Relaxed structures: Cu2ZnSnS4

In Cu2ZnSnS4, one Zn atom in 4 was replaced by Li, In or Hg. All runs used one cell of 32 atoms, in which the atoms and the lattice relaxed.

Li substituting for Zn in Cu2ZnSnS4 (I-4), 1 in 4, relaxed in PBEsol (VASP):
{"group": "I-4", "cell": {"a": 7.58, "c": 21.651}, "sites": [["Cu", "4e", 0, 0, 0.252], ["Cu", "4f", 0, 0.5, 0.501], ["Cu", "8g", 0.2475, 0.7497, 0.8746], ["Li", "2b", 0, 0, 0.5], ["S", "8g", 0.0129, 0.753, 0.311], ["S", "8g", 0.0133, 0.2549, 0.0603], ["S", "8g", 0.0133, 0.757, 0.8089], ["S", "8g", 0.0155, 0.2571, 0.5612], ["Sn", "8g", 0.2456, 0.7473, 0.6241], ["Zn", "2a", 0, 0, 0], ["Zn", "2c", 0, 0.5, 0.25], ["Zn", "2d", 0, 0.5, 0.75]]}

Hg substituting for Zn in Cu2ZnSnS4 (I-4), 1 in 4, relaxed in PBEsol (VASP):
{"group": "I-4", "cell": {"a": 7.647, "c": 21.661}, "sites": [["Cu", "4e", 0, 0, 0.2534], ["Cu", "4f", 0, 0.5, 0.0011], ["Cu", "8g", 0.2426, 0.2457, 0.1272], ["Hg", "2b", 0, 0, 0.5], ["S", "8g", 0.0121, 0.2538, 0.0601], ["S", "8g", 0.0125, 0.7583, 0.8074], ["S", "8g", 0.0133, 0.7517, 0.3109], ["S", "8g", 0.0162, 0.2716, 0.5658], ["Sn", "8g", 0.2467, 0.2482, 0.8736], ["Zn", "2a", 0, 0, 0], ["Zn", "2c", 0, 0.5, 0.25], ["Zn", "2d", 0, 0.5, 0.75]]}
